In2Ge2Ga2Te5Se (Amm2)

In2Ge2Ga2Te5Se was derived from InGeGaTe3 (I4mm; itself made from InTe by substitution) by replacing 16.7% of the Te by Se in an ordered pattern.

Method
PBEsol: plane-wave DFT, gave the structure
HISS: hybrid DFT, relaxed for itself
PET-MAD-S 1.6: machine-learned potential, relaxed for itself

Computing times, on virtual CPUs of a shared AMD EPYC server
Method | k-points | One run
PBEsol | 5×5×5 | 1.8 min on 1 CPU
r2SCAN | 5×5×5 | 89 s on 1 CPU
HISS | 5×5×5 | 3.2 min on 8 CPUs
PET-MAD-S 1.6 | n/a | under 1 s on 1 CPU
One run is the wall time to compute the 12-atom cell from scratch, at fixed geometry with those k-points, plus any analysis of its bands, orbitals and charges, which differs between methods.

A machine-learned potential finds that this structure, once disturbed, distorts and gains at least 5 meV per atom. HISS tends to make a metal's bands too wide and its moments too large, so a GGA is often nearer to measurement. HISS is a doubly range-separated hybrid on PBE, with exact exchange only at middle range. The density of states is a broadened average over interpolated bands, and can be 20% or more from the value at the Fermi level itself.

Structure
{"space_group": "Amm2 (No. 38)", "abc_angstrom": [5.931, 5.916, 17.757], "angles": [90, 90, 90], "sites": [["Ga", "2a", 0, 0, 0.667], ["Ga", "2b", 0.5, 0, 0.1686], ["Ge", "2b", 0.5, 0, 0.8195], ["Ge", "2a", 0, 0, 0.3321], ["In", "2a", 0, 0, 0.9994], ["In", "2b", 0.5, 0, 0.51], ["Se", "2b", 0.5, 0, 0.6718], ["Te", "2a", 0, 0, 0.17], ["Te", "2a", 0, 0, 0.8293], ["Te", "2b", 0.5, 0, 0.3315], ["Te", "2a", 0, 0, 0.5016], ["Te", "2b", 0.5, 0, 0.9993]]}

Properties
Formation energy (eV/atom): PBEsol gives −0.190, PET-MAD-S 1.6 gives −0.220
Volume per atom (Å³): PBEsol gives 25.96, HISS gives 27.27, PET-MAD-S 1.6 gives 27.34
Density of states within 0.4 eV of E_F (states/eV per atom): PBEsol gives 0.38, HISS gives 0.29

It has no band gap in PBEsol. It has none in HISS either.

Stability
At 0 K, PBEsol finds it unstable, with imaginary vibration at the zone centre (down to 75i cm⁻¹).